Relaxed structures from a DFT study of interstitial Mg in GeSe2 (I-42d)

They can include metastable forms and reference structures, such as a clean host or a free molecule. Learned potentials proposed many of the starting structures, and made any amorphous part.

A periodic cell (Ge32MgSe64, charge +1, atomic moments summing to 0.6 μB), relaxed in r2SCAN+rVV10:
97
Lattice="0 -11.5864 -9.6418 -11.5864 0 -9.6418 11.5864 0 -9.6418" pbc="T T T"
Se -1.488 -10.15 -25.323
Ge 2.974 -8.703 -23.977
Mg 0.133 -5.907 -23.452
Se -4.455 -10.254 -22.932
Se 1.439 -10.179 -22.937
Se -1.786 -7.506 -22.723
Ge 8.68 -11.553 -21.647
Ge 3.093 -5.818 -21.318
Se 1.01 -7.288 -20.937
Se -1.57 -4.404 -20.572
Se -1.501 -10.223 -20.49
Se 4.281 -10.175 -20.519
Se -7.205 -10.11 -20.434
Se -4.52 -7.29 -20.435
Ge -0.119 -5.896 -19.396
Se 1.427 -4.442 -18.306
Se 7.148 -10.09 -18.156
Se 4.339 -7.085 -18.25
Se -1.4 -1.479 -18.153
Se -4.336 -10.139 -18.055
Se 1.382 -10.146 -18.13
Se -1.535 -7.256 -18.073
Se -4.419 -4.39 -18.094
Se -10.17 -10.074 -18.016
Se -7.297 -7.282 -17.993
Ge 5.661 -8.632 -17.027
Ge 0.046 -2.977 -17.013
Ge -0.049 -8.7 -16.915
Ge 11.5 -8.662 -16.865
Ge -5.792 -8.716 -16.838
Ge 5.836 -2.887 -16.822
Se 4.28 -10.079 -15.772
Se 7.139 -7.259 -15.763
Se 1.413 -7.238 -15.75
Se -1.423 -4.372 -15.79
Se 1.459 -1.532 -15.778
Se -7.284 -10.139 -15.66
Se -1.454 -10.133 -15.656
Se 4.35 -4.349 -15.69
Se -4.317 -1.468 -15.737
Se -10.105 -7.27 -15.639
Se -4.356 -7.259 -15.647
Se -7.231 -4.305 -15.627
Ge 8.46 -8.819 -14.602
Ge -2.832 -2.908 -14.565
Ge 2.849 -8.66 -14.52
Ge 2.874 -2.939 -14.495
Ge -2.881 -8.677 -14.447
Ge 8.672 -2.902 -14.323
Se 1.454 -10.106 -13.259
Se -1.406 -7.225 -13.297
Se 4.292 -7.245 -13.285
Se 1.413 -4.37 -13.303
Se 7.138 -4.388 -13.295
Se -4.258 -4.323 -13.322
Se 4.285 -1.486 -13.263
Se -1.444 -1.433 -13.331
Se -7.19 -1.316 -13.298
Se -4.325 -10.101 -13.217
Se -7.212 -7.187 -13.238
Se -9.864 -4.117 -12.903
Ge -2.826 -5.762 -12.091
Ge 2.845 -5.807 -12.078
Ge -2.935 -0.07 -12.087
Ge 2.938 -11.503 -12.047
Ge 8.459 -5.826 -11.98
Ge 2.841 -0.054 -12.048
Se -1.403 -4.308 -10.869
Se -6.828 -4.137 -10.925
Se -4.379 -1.494 -10.854
Se 1.392 -1.497 -10.855
Se -1.447 -10.106 -10.825
Se -4.232 -7.178 -10.827
Se 1.419 -7.238 -10.838
Se 4.27 -4.366 -10.848
Se 7.226 -1.431 -10.844
Se -10.07 -1.347 -10.8
Ge 5.74 -0.011 -9.674
Ge 0.015 -11.532 -9.63
Ge -0.001 -5.766 -9.646
Ge 5.659 -5.811 -9.591
Ge -5.623 -5.662 -9.644
Ge -0.046 -0.061 -9.635
Ge -5.766 -0.009 -9.622
Se 4.32 -1.462 -8.453
Se -1.477 -7.172 -8.412
Se 1.462 -4.379 -8.383
Se -1.455 -1.522 -8.377
Se -7.187 -1.413 -8.352
Se -4.228 -4.335 -8.263
Ge 5.782 -2.89 -7.256
Ge 0.055 -2.906 -7.187
Se 1.434 -1.422 -5.988
Se -1.411 -4.361 -5.907
Se -4.293 -1.468 -5.943
Ge 2.971 -2.798 -4.812
Se -1.455 -1.464 -3.51

A periodic cell (Ge16MgSe32, charge +2), relaxed in r2SCAN+rVV10:
49
Lattice="-11.5864 0 0 0 -11.5864 0 -5.7932 -5.7932 9.6418" pbc="T T T"
Ge -11.601 -11.509 0.032
Ge -0.043 -5.745 0.033
Ge -5.853 -11.451 0.108
Ge -5.799 -5.814 0.102
Se -1.482 -7.197 1.231
Se -10.19 -4.31 1.237
Se -4.385 -4.289 1.212
Se -7.268 -1.414 1.192
Se -1.453 -1.38 1.208
Se -10.166 -10.074 1.254
Se -4.364 -10.062 1.286
Se -7.291 -7.226 1.257
Ge -11.616 -8.623 2.429
Ge -11.622 -2.837 2.414
Ge -5.826 -2.84 2.445
Ge -5.826 -8.625 2.475
Se -10.161 -12.991 3.605
Se -4.381 -12.971 3.617
Se -13.086 -4.269 3.597
Se -7.262 -4.29 3.636
Se -13.038 -10.074 3.677
Se -7.246 -10.088 3.671
Se -10.183 -7.168 3.658
Se -4.392 -7.154 3.652
Ge -8.729 -14.431 4.809
Ge -2.932 -14.419 4.807
Ge -2.972 -8.654 4.789
Ge -8.682 -8.589 4.794
Se -10.106 -10.207 5.903
Se -13.128 -7.037 5.895
Se -13.078 -12.968 6.021
Se -7.298 -12.993 6.043
Se -10.165 -4.307 6.016
Se -4.362 -4.275 6.039
Se -4.395 -10.037 6.072
Se -7.257 -7.224 6.084
Ge -14.586 -11.585 7.187
Ge -8.659 -5.678 7.196
Ge -8.701 -11.601 7.323
Mg -11.631 -8.63 7.295
Ge -14.529 -5.646 7.321
Se -15.99 -12.99 8.449
Se -10.219 -13.024 8.448
Se -7.259 -15.857 8.461
Se -13.013 -15.818 8.453
Se -7.297 -10.098 8.472
Se -15.914 -7.153 8.486
Se -13.205 -10.187 8.627
Se -10.036 -7.081 8.631

A periodic cell (Ge32MgSe64, charge +2), relaxed in r2SCAN+rVV10:
97
Lattice="0 -11.5864 -9.6418 -11.5864 0 -9.6418 11.5864 0 -9.6418" pbc="T T T"
Se -1.41 -10.143 -25.276
Se 1.538 -10.268 -23.051
Se -1.53 -7.11 -23.052
Se -4.368 -10.086 -22.863
Mg 0 -8.691 -21.671
Se -7.24 -10.146 -20.505
Se -4.327 -7.225 -20.454
Se -1.396 -4.322 -20.513
Se 4.328 -10.152 -20.447
Se -1.59 -10.23 -20.317
Se 1.589 -7.149 -20.318
Ge -5.804 -5.78 -19.259
Ge -0.037 -5.734 -19.201
Se -4.372 -10.169 -18.067
Se -10.139 -10.143 -18.061
Se 1.452 -10.106 -18.113
Se 7.238 -10.113 -18.094
Se -7.236 -7.259 -18.094
Se -1.45 -7.274 -18.109
Se 4.372 -7.203 -18.06
Se -4.349 -4.349 -18.065
Se -1.438 -1.434 -18.069
Se 1.448 -4.323 -18.047
Ge -5.778 -8.679 -16.885
Ge 0 -8.693 -16.851
Ge 5.778 -8.698 -16.883
Ge -5.792 -2.898 -16.872
Ge -0.007 -2.872 -16.853
Se -7.232 -10.131 -15.692
Se -1.46 -10.135 -15.686
Se 4.338 -10.131 -15.675
Se -4.339 -7.249 -15.67
Se 1.458 -7.246 -15.684
Se 7.23 -7.246 -15.686
Se -7.247 -4.337 -15.681
Se 4.366 -4.345 -15.654
Se -4.339 -1.457 -15.679
Se 1.481 -1.465 -15.671
Se -10.173 -7.232 -15.632
Se -1.423 -4.335 -15.649
Ge -2.89 -8.685 -14.458
Ge 2.896 -8.693 -14.461
Ge 8.64 -8.734 -14.531
Ge -8.637 -8.644 -14.532
Ge -2.906 -2.909 -14.483
Ge 2.907 -2.919 -14.452
Se -4.328 -10.137 -13.258
Se 1.449 -10.136 -13.265
Se -1.444 -7.24 -13.266
Se 4.331 -7.235 -13.266
Se -10.12 -4.361 -13.286
Se -4.328 -4.343 -13.257
Se 7.236 -4.336 -13.257
Se 4.355 -1.452 -13.258
Se -7.253 -1.445 -13.258
Se -1.463 -1.427 -13.292
Se -7.216 -7.29 -13.223
Se 1.457 -4.335 -13.235
Ge 2.886 -11.583 -12.06
Ge -2.884 -5.797 -12.06
Ge -8.617 -5.741 -12.114
Ge -2.969 -0.053 -12.116
Ge -2.889 -11.574 -12.039
Ge 2.893 -5.801 -12.042
Ge 8.644 -5.724 -11.982
Ge 2.949 -0.068 -11.978
Se -4.348 -7.232 -10.865
Se 1.397 -1.472 -10.877
Se -1.445 -10.134 -10.837
Se 1.447 -7.242 -10.843
Se -1.451 -4.358 -10.839
Se 4.344 -4.361 -10.841
Se -7.228 -4.336 -10.841
Se -4.359 -1.457 -10.844
Se -10.136 -1.435 -10.841
Se 7.244 -1.429 -10.842
Ge 0.002 -11.58 -9.643
Ge -5.762 -5.782 -9.643
Ge 0.004 -5.797 -9.644
Ge 0.039 -0.059 -9.563
Ge -5.823 -0.008 -9.645
Ge 5.81 -0.01 -9.614
Se -1.444 -7.23 -8.418
Se 1.443 -4.354 -8.432
Se -4.336 -4.32 -8.445
Se -7.246 -1.469 -8.443
Se -1.443 -1.467 -8.404
Se 4.354 -1.439 -8.418
Ge 0.002 -8.687 -7.249
Ge -5.791 -2.895 -7.228
Ge 0.01 -2.923 -7.212
Se -1.482 -4.327 -6.032
Se 1.423 -1.46 -6.001
Se -4.365 -1.445 -6.009
Ge -2.902 -2.87 -4.812
Ge 2.913 -2.884 -4.837
Se -1.455 -1.45 -3.596

A periodic cell (Ge32MgSe64, charge +2), relaxed in r2SCAN+rVV10:
97
Lattice="0 -11.5864 -9.6418 -11.5864 0 -9.6418 11.5864 0 -9.6418" pbc="T T T"
Ge -0.007 -8.716 -26.521
Se -1.468 -10.139 -25.319
Se -4.351 -10.119 -22.892
Se 1.454 -10.119 -22.936
Se -1.444 -7.258 -22.898
Ge 2.935 -11.527 -21.777
Ge -2.926 -11.58 -21.693
Ge -2.868 -5.799 -21.694
Se -7.235 -10.153 -20.491
Se -1.454 -10.133 -20.502
Se 4.287 -10.113 -20.455
Se -4.343 -7.244 -20.505
Se 1.439 -7.225 -20.498
Se -1.45 -4.354 -20.473
Ge 5.842 -11.52 -19.356
Ge 0.011 -5.787 -19.271
Ge -0.068 -11.532 -19.218
Ge -5.724 -5.843 -19.219
Se -10.147 -10.136 -18.096
Se -4.356 -10.129 -18.083
Se 1.434 -10.143 -18.06
Se 7.243 -10.135 -18.077
Se -7.226 -7.229 -18.055
Se -1.435 -7.243 -18.082
Se 4.352 -7.24 -18.095
Se -4.321 -4.289 -18.116
Se 1.45 -4.337 -18.073
Se -1.436 -1.438 -18.071
Ge -5.783 -8.704 -16.853
Ge -0.008 -8.672 -16.855
Ge 5.797 -8.665 -16.88
Ge -0.001 -2.897 -16.878
Ge -5.74 -2.94 -16.797
Se -7.274 -10.124 -15.689
Se -1.441 -10.123 -15.659
Se 4.383 -10.125 -15.663
Se -10.18 -7.254 -15.66
Se 1.479 -7.253 -15.685
Se -4.352 -7.25 -15.655
Se 7.255 -7.24 -15.675
Se -7.276 -4.346 -15.691
Se -1.443 -4.338 -15.667
Se 4.352 -4.342 -15.659
Se 1.436 -1.452 -15.655
Se -4.336 -1.456 -15.637
Ge -8.685 -8.658 -14.483
Ge -2.893 -8.684 -14.46
Ge 2.893 -8.719 -14.482
Ge 8.688 -8.69 -14.462
Ge 2.896 -2.897 -14.49
Ge 8.666 -2.886 -14.45
Ge -8.689 -2.894 -14.428
Ge -2.873 -2.903 -14.45
Se -4.333 -10.138 -13.265
Se 1.455 -10.143 -13.259
Se 4.34 -7.256 -13.297
Se -7.249 -7.23 -13.264
Se -1.454 -7.231 -13.265
Se 7.261 -4.383 -13.276
Se -10.138 -4.35 -13.265
Se -7.241 -1.437 -13.267
Se -1.468 -1.407 -13.276
Se -4.338 -4.313 -13.238
Se 1.445 -4.312 -13.229
Se 4.347 -1.479 -13.234
Ge -2.881 -11.577 -12.075
Ge 2.857 -5.853 -12.134
Ge -2.912 -5.8 -12.073
Ge -8.69 -5.791 -12.049
Ge -8.689 0 -12.048
Se 4.482 -4.44 -11.014
Se 1.309 -1.352 -11.014
Se -1.439 -4.358 -10.871
Se -7.249 -4.344 -10.852
Se -10.134 -1.447 -10.855
Se 7.229 -1.433 -10.879
Se -1.455 -10.152 -10.842
Se 1.505 -7.265 -10.812
Se -4.342 -7.226 -10.846
Se -4.346 -1.437 -10.831
Ge -0.048 -5.858 -9.711
Ge -5.798 -5.783 -9.653
Mg 2.897 -2.894 -9.656
Ge -5.802 -0.003 -9.626
Se -1.472 -1.497 -8.47
Se -1.452 -7.241 -8.431
Se -4.359 -4.352 -8.431
Se -7.243 -1.45 -8.426
Se 1.36 -4.471 -8.28
Se 4.433 -1.316 -8.28
Ge -5.794 -2.897 -7.235
Ge -0.053 -2.849 -7.154
Se -1.46 -4.333 -5.999
Se -4.356 -1.454 -6.023
Se 1.481 -1.442 -6.046
Se -1.455 -1.474 -3.603
Ge 0.004 -0.009 -0.01

A periodic cell (Ge16MgSe32, charge +2), relaxed in r2SCAN+rVV10:
49
Lattice="-11.5864 0 0 0 -11.5864 0 -5.7932 -5.7932 9.6418" pbc="T T T"
Ge -0.028 -5.824 0.036
Ge -5.808 -0.025 0.026
Ge -0.017 -0.021 0.016
Ge -5.829 -5.814 0.064
Se -4.387 -10.148 1.224
Se -7.278 -7.265 1.242
Se -1.473 -7.266 1.226
Se -10.164 -4.4 1.242
Se -4.357 -4.393 1.249
Se -7.237 -1.487 1.217
Se -1.475 -1.45 1.247
Se -10.141 -10.194 1.259
Ge -11.565 -8.678 2.376
Ge -5.841 -8.726 2.428
Ge -11.643 -2.958 2.377
Ge -5.796 -2.92 2.425
Se -10.022 -13.128 3.491
Se -13.191 -10.083 3.489
Se -4.348 -13.065 3.642
Se -4.402 -7.277 3.649
Se -7.292 -10.161 3.655
Se -10.223 -7.244 3.687
Se -12.988 -4.384 3.69
Se -7.226 -4.353 3.666
Ge -8.68 -8.643 4.805
Ge -2.954 -2.985 4.8
Ge -8.643 -14.534 4.918
Mg -11.608 -11.613 4.874
Ge -2.993 -8.678 4.911
Se -7.235 -13.005 6.042
Se -4.393 -10.226 6.024
Se -4.367 -4.399 6.046
Se -13.064 -7.286 6.055
Se -7.257 -7.243 6.051
Se -10.143 -4.356 6.064
Se -13.131 -13.203 6.239
Se -10.081 -10.025 6.24
Ge -8.675 -11.657 7.341
Ge -14.54 -11.56 7.335
Ge -14.503 -5.829 7.269
Ge -8.704 -5.81 7.277
Se -13.062 -15.978 8.47
Se -7.251 -15.952 8.469
Se -15.959 -13.055 8.481
Se -10.191 -13.064 8.472
Se -7.25 -10.166 8.481
Se -13.031 -10.143 8.461
Se -15.953 -7.263 8.473
Se -10.135 -7.251 8.484

A periodic cell (Ge32MgSe64, charge +2), relaxed in r2SCAN+rVV10:
97
Lattice="0 -11.5864 -9.6418 -11.5864 0 -9.6418 11.5864 0 -9.6418" pbc="T T T"
Se -1.583 -10.049 -25.472
Mg -0.001 -11.585 -24.1
Se -4.37 -10.18 -22.926
Se -1.466 -7.257 -22.865
Se 1.534 -10.004 -22.73
Ge -2.956 -11.537 -21.613
Se -7.254 -10.141 -20.482
Se -1.419 -10.128 -20.512
Se 4.357 -10.146 -20.456
Se -4.346 -7.237 -20.477
Se 1.475 -7.222 -20.481
Se -1.433 -4.353 -20.508
Ge -5.818 -11.572 -19.265
Ge -0.003 -11.584 -19.257
Ge -0.014 -5.813 -19.302
Se -10.133 -10.171 -18.051
Se -4.359 -10.155 -18.056
Se 1.441 -10.124 -18.092
Se 7.221 -10.104 -18.089
Se -7.237 -7.242 -18.087
Se -1.443 -7.245 -18.078
Se 4.343 -7.218 -18.065
Se 1.437 -4.356 -18.112
Se -4.352 -4.34 -18.091
Se -1.454 -1.41 -18.049
Ge -5.786 -8.673 -16.888
Ge -0.005 -8.689 -16.865
Ge 5.768 -8.682 -16.867
Ge -0.046 -2.95 -16.949
Se 1.58 -1.536 -15.829
Se -7.264 -10.124 -15.701
Se -1.451 -10.136 -15.673
Se 4.347 -10.128 -15.653
Se -4.35 -7.252 -15.663
Se 1.449 -7.248 -15.673
Se 7.233 -7.232 -15.672
Se 4.348 -4.351 -15.674
Se -7.243 -4.333 -15.667
Se -4.329 -1.46 -15.7
Se -10.19 -7.217 -15.635
Se -1.402 -4.366 -15.636
Ge -2.898 -8.698 -14.468
Ge 2.886 -8.689 -14.458
Ge -8.643 -8.623 -14.526
Ge -2.946 -2.959 -14.527
Ge 8.621 -8.638 -14.398
Ge 2.964 -2.945 -14.396
Se 1.449 -10.136 -13.252
Se -7.239 -7.233 -13.254
Se -1.461 -7.234 -13.276
Se 4.328 -7.238 -13.258
Se -10.128 -4.346 -13.273
Se -4.351 -4.346 -13.251
Se 7.255 -4.342 -13.254
Se -7.255 -1.448 -13.251
Se 4.366 -1.399 -13.285
Se -4.334 -10.132 -13.246
Se 1.463 -4.322 -13.219
Se -1.539 -1.576 -13.089
Ge 2.893 -11.582 -12.054
Ge -8.684 -5.768 -12.054
Ge -2.905 -5.816 -12.054
Ge 2.911 -5.802 -12.029
Ge 8.671 -5.783 -12.03
Ge 2.949 -0.045 -11.97
Se -4.367 -7.243 -10.858
Se 1.426 -7.231 -10.869
Se -7.225 -4.34 -10.856
Se 1.41 -1.454 -10.872
Se -1.461 -10.139 -10.832
Se -1.481 -4.362 -10.836
Se 4.339 -4.349 -10.831
Se -10.131 -1.445 -10.836
Se -4.364 -1.438 -10.818
Se 7.248 -1.443 -10.843
Ge 0 -11.585 -9.668
Ge 0.011 -5.77 -9.66
Ge -5.794 -5.791 -9.642
Ge 5.793 -5.793 -9.64
Ge 5.815 -0.012 -9.623
Se -1.439 -7.225 -8.465
Se -4.346 -4.36 -8.427
Se 1.439 -4.334 -8.44
Se -7.225 -1.476 -8.444
Se -1.446 -1.455 -8.445
Se 4.356 -1.426 -8.412
Ge 0.044 -8.635 -7.307
Ge -5.773 -2.902 -7.224
Ge 0 -2.894 -7.224
Ge 5.783 -2.913 -7.247
Se -1.457 -4.334 -6.035
Se -4.355 -1.455 -6.006
Se 1.445 -1.447 -6.029
Ge -2.889 -2.893 -4.815
Ge 2.895 -2.885 -4.828
Se -1.452 -1.444 -3.613
Ge -2.895 -0.002 -2.411

A periodic cell (Ge16MgSe32), relaxed in r2SCAN+rVV10:
49
Lattice="-11.5864 0 0 0 -11.5864 0 -5.7932 -5.7932 9.6418" pbc="T T T"
Ge -0.02 -11.5 0.032
Ge -5.862 -5.878 0.163
Se -10.187 -4.278 1.034
Se -7.202 -1.403 1.035
Se -10.105 -10.099 1.221
Se -4.467 -10.138 1.221
Se -1.426 -7.188 1.179
Se -1.473 -1.403 1.173
Se -4.403 -4.367 1.263
Se -7.339 -7.25 1.414
Ge -11.643 -2.911 2.33
Ge -5.795 -2.784 2.349
Ge -11.516 -8.591 2.404
Ge -5.932 -8.778 2.57
Se -10.194 -13.023 3.462
Se -13.028 -10.085 3.471
Se -7.318 -4.193 3.459
Se -4.336 -12.986 3.587
Se -4.362 -7.273 3.594
Se -13.055 -4.314 3.597
Se -10.167 -7.228 3.716
Se -7.258 -9.985 4.097
Ge -8.755 -14.4 4.74
Ge -14.394 -8.639 4.726
Ge -2.909 -14.451 4.825
Ge -9.082 -8.598 5.429
Se -6.967 -6.534 5.78
Se -10.606 -10.559 5.878
Se -4.139 -10.276 5.868
Se -4.426 -4.356 5.903
Se -12.971 -12.985 5.956
Se -13.049 -7.233 6.045
Se -10.105 -4.266 6.018
Se -7.406 -13.008 6.088
Mg -6.274 -8.878 6.418
Ge -9.041 -11.667 7.191
Ge -14.558 -5.758 7.151
Ge -8.527 -5.588 7.216
Ge -14.382 -11.672 7.307
Se -10.044 -7.159 8.218
Se -13.061 -15.913 8.307
Se -16.038 -13.048 8.293
Se -7.461 -10.16 8.393
Se -15.943 -7.19 8.472
Se -13.103 -10.204 8.614
Se -7.314 -15.761 8.685
Se -10.179 -13.126 8.666
Ge -5.822 -11.565 9.549
Ge -11.555 -5.759 9.485

A periodic cell (Ge16MgSe32), relaxed in r2SCAN+rVV10:
49
Lattice="-11.5864 0 0 0 -11.5864 0 -5.7932 -5.7932 9.6418" pbc="T T T"
Ge -0.227 -11.515 0.063
Ge -11.481 -5.71 0.12
Se -7.084 -1.675 0.827
Se -10.195 -10.108 1.101
Se -4.397 -4.443 1.105
Se -4.432 -10.174 1.215
Se -7.289 -7.277 1.192
Se -1.364 -7.264 1.184
Mg -9.748 -1.995 1.199
Se -1.182 -1.668 1.276
Se -10.168 -4.511 1.688
Ge -5.764 -2.971 2.341
Ge -11.586 -8.722 2.448
Ge -5.838 -8.674 2.445
Ge -11.672 -3.077 3.315
Se -4.411 -13.065 3.539
Se -4.304 -7.213 3.524
Se -13.596 -4.646 3.462
Se -9.595 -12.592 3.571
Se -13.051 -10.172 3.611
Se -7.292 -10.197 3.553
Se -7.22 -4.27 3.642
Se -10.157 -7.336 3.713
Ge -8.504 -14.217 4.819
Ge -2.941 -8.704 4.766
Ge -3.104 -3.061 4.761
Ge -8.673 -8.775 4.863
Se -13.128 -13.175 5.832
Se -10.079 -4.17 5.844
Se -4.379 -10.187 5.928
Se -7.25 -7.193 5.923
Se -13.109 -7.293 6.06
Se -10.05 -10.129 6.215
Se -4.518 -4.307 6.201
Se -7.076 -13.048 6.303
Ge -14.506 -11.664 7.095
Ge -8.721 -5.712 7.079
Ge -14.541 -5.785 7.178
Ge -8.582 -11.581 7.383
Se -10.178 -7.16 8.248
Se -13.073 -10.208 8.276
Se -13.143 -15.898 8.403
Se -7.362 -15.875 8.433
Se -16.125 -7.15 8.373
Se -15.889 -12.987 8.467
Se -10.134 -13.044 8.45
Se -7.217 -10.086 8.63
Ge -11.576 -5.703 9.479
Ge -11.678 -11.638 9.57

A periodic cell (Ge16MgSe32), relaxed in r2SCAN+rVV10:
49
Lattice="-11.5864 0 0 0 -11.5864 0 -5.7932 -5.7932 9.6418" pbc="T T T"
Ge -5.724 -5.736 0.096
Se -4.393 -10.12 0.841
Se -10.182 -10.099 1.128
Se -1.476 -7.175 1.206
Se -1.435 -1.463 1.247
Se -7.145 -1.377 1.185
Se -7.23 -7.162 1.255
Se -10.164 -4.386 1.277
Se -4.273 -4.233 1.328
Ge -5.925 -8.919 2.155
Ge -11.612 -8.691 2.38
Ge -11.567 -2.864 2.474
Ge -5.671 -2.635 2.555
Mg -3.155 -5.521 3.378
Se -13.038 -10.243 3.458
Se -7.33 -10.242 3.507
Se -7.197 -4.186 3.526
Se -10.06 -12.977 3.567
Se -4.535 -7.677 3.645
Se -10.145 -7.296 3.593
Se -4.197 -12.876 3.722
Se -12.854 -3.991 4.094
Ge -8.645 -14.412 4.823
Ge -14.45 -8.933 4.814
Ge -8.663 -8.723 4.799
Ge -14.54 -14.213 5.499
Se -4.625 -4.89 5.613
Se -13.127 -7.247 5.8
Se -7.157 -7.194 5.852
Se -12.72 -12.466 6.049
Se -10.154 -10.187 5.961
Se -10.056 -4.304 6.017
Se -7.219 -13.011 6.088
Se -4.285 -10.132 6.222
Ge -14.711 -5.942 7.066
Ge -8.619 -5.831 7.125
Ge -8.68 -11.532 7.234
Ge -14.272 -11.44 7.397
Se -13.163 -16.034 8.154
Se -10.17 -7.292 8.195
Se -7.231 -16.022 8.437
Se -7.201 -10.079 8.396
Se -15.822 -12.965 8.451
Se -10.052 -12.951 8.552
Se -15.895 -7.369 8.555
Se -13.018 -9.974 8.791
Ge -11.631 -5.838 9.367
Ge -17.361 -11.541 9.616
Ge -17.365 -5.865 9.631

A periodic cell (Ge16MgSe32, charge +1, atomic moments summing to 0.6 μB), relaxed in r2SCAN+rVV10:
49
Lattice="-11.5864 0 0 0 -11.5864 0 -5.7932 -5.7932 9.6418" pbc="T T T"
Ge -5.778 -0.106 0.027
Se -10.215 -10.149 1.014
Se -7.223 -7.25 1.045
Se -4.346 -10.122 1.075
Se -1.428 -7.204 1.135
Se -4.337 -4.341 1.101
Se -1.438 -1.469 1.1
Se -10.088 -4.338 1.169
Se -7.278 -1.483 1.208
Ge -11.617 -8.726 2.283
Ge -5.788 -8.679 2.311
Ge -11.521 -2.843 2.325
Ge -5.831 -2.969 2.356
Se -10.094 -7.33 3.427
Se -4.346 -13.068 3.47
Se -7.215 -10.159 3.471
Se -13.047 -10.142 3.518
Se -4.362 -7.235 3.521
Se -13.006 -4.328 3.479
Se -10.109 -13.043 3.591
Se -7.223 -4.37 3.596
Ge -2.92 -2.937 4.647
Ge -8.683 -8.745 4.686
Ge -2.904 -8.688 4.72
Ge -8.618 -14.469 4.907
Se -10.33 -4.721 5.744
Se -13.094 -12.923 5.789
Se -7.025 -12.794 5.825
Se -4.365 -10.17 5.897
Se -7.308 -7.277 5.932
Se -13.025 -7.189 5.876
Se -10.103 -10.151 5.955
Se -4.343 -4.282 5.966
Ge -8.517 -11.515 7.068
Ge -14.536 -5.835 7.079
Mg -11.566 -14.562 7.156
Ge -14.531 -11.538 7.187
Ge -8.81 -5.915 7.156
Se -7.335 -15.981 8.243
Se -12.946 -10.14 8.257
Se -15.976 -7.264 8.275
Se -15.893 -13.014 8.415
Se -9.934 -12.987 8.447
Se -7.23 -10.09 8.441
Se -10.18 -7.353 8.453
Se -13.187 -16.05 8.563
Ge -5.857 -5.811 9.473
Ge -11.568 -11.564 9.558
Ge -17.346 -11.545 9.603

A periodic cell (Ge32MgSe64, charge +1, atomic moments summing to 0.6 μB), relaxed in r2SCAN+rVV10:
97
Lattice="0 -11.5864 -9.6418 -11.5864 0 -9.6418 11.5864 0 -9.6418" pbc="T T T"
Se -1.458 -10.146 -25.315
Ge 2.872 -8.746 -24.117
Se -1.44 -7.219 -22.961
Se -4.365 -10.156 -22.919
Se 1.425 -10.171 -22.904
Ge -2.9 -11.571 -21.698
Ge 2.782 -5.904 -21.655
Mg 0.025 -2.99 -21.709
Ge 8.641 -11.567 -21.633
Se 4.341 -10.167 -20.503
Se -1.446 -10.134 -20.5
Se -4.353 -7.261 -20.499
Se -7.256 -10.089 -20.373
Se 1.41 -7.352 -20.372
Se -1.603 -4.462 -20.287
Ge -5.753 -11.553 -19.259
Ge 0.008 -0.007 -19.274
Ge 0.01 -5.896 -19.172
Se -10.148 -10.158 -18.087
Se 7.221 -10.122 -18.11
Se -7.233 -7.24 -18.069
Se 4.331 -7.212 -18.112
Se -4.369 -4.356 -18.077
Se 1.43 -4.338 -18.102
Se -1.432 -1.493 -18.137
Se 1.419 -10.173 -18.048
Se -4.326 -10.115 -18.031
Se -1.477 -7.266 -17.975
Ge 11.552 -8.715 -16.904
Ge 5.796 -8.643 -16.919
Ge -5.818 -2.921 -16.855
Ge 5.761 -2.908 -16.903
Ge -5.798 -8.683 -16.85
Ge -0.004 -8.732 -16.825
Ge -0.007 -2.911 -16.85
Se -7.229 -10.154 -15.665
Se 4.352 -10.087 -15.729
Se -10.117 -7.314 -15.745
Se 7.258 -7.237 -15.697
Se -1.464 -4.336 -15.661
Se 4.334 -4.343 -15.679
Se -4.33 -1.461 -15.714
Se 1.45 -1.463 -15.684
Se -1.475 -10.139 -15.624
Se 1.415 -7.253 -15.646
Se -4.394 -7.242 -15.596
Se -7.251 -4.322 -15.644
Ge 8.643 -2.965 -14.551
Ge 2.921 -8.665 -14.488
Ge 8.668 -8.706 -14.476
Ge -2.907 -2.878 -14.459
Ge 2.891 -2.906 -14.461
Ge -2.912 -8.678 -14.434
Ge -8.617 -2.857 -14.294
Se -10.301 -4.736 -13.447
Se -7.007 -1.198 -13.375
Se 4.352 -7.225 -13.274
Se -4.342 -4.332 -13.262
Se 1.449 -4.346 -13.259
Se -1.462 -1.438 -13.259
Se 4.321 -1.446 -13.266
Se -4.351 -10.162 -13.248
Se 1.515 -10.115 -13.24
Se -7.324 -7.271 -13.248
Se -1.468 -7.251 -13.223
Se 7.231 -4.31 -13.22
Ge 3.086 -11.504 -12.143
Ge 8.643 -5.861 -12.116
Ge 2.899 -5.795 -12.065
Ge -2.904 -5.773 -12.048
Ge 2.873 -0.018 -12.046
Se -1.378 -10.167 -10.908
Se -4.394 -7.202 -10.885
Se 1.449 -7.222 -10.854
Se -7.352 -4.361 -10.934
Se 4.351 -4.363 -10.858
Se -1.454 -4.345 -10.835
Se 7.241 -1.455 -10.808
Se -9.954 -1.396 -10.778
Se -4.309 -1.415 -10.803
Se 1.43 -1.449 -10.836
Ge -5.855 -5.761 -9.704
Ge 0.006 -5.782 -9.642
Ge 5.788 -5.8 -9.642
Ge -0.025 -0.007 -9.641
Ge 5.761 -0.006 -9.615
Se -1.448 -7.257 -8.478
Se -4.4 -4.317 -8.518
Se 1.449 -4.369 -8.403
Se -1.451 -1.474 -8.449
Se 4.336 -1.461 -8.422
Se -7.221 -1.401 -8.423
Ge 0.038 -2.865 -7.229
Se -1.441 -4.354 -6.071
Se -4.366 -1.478 -6.05
Se 1.432 -1.468 -5.957
Se -1.526 -1.364 -3.769
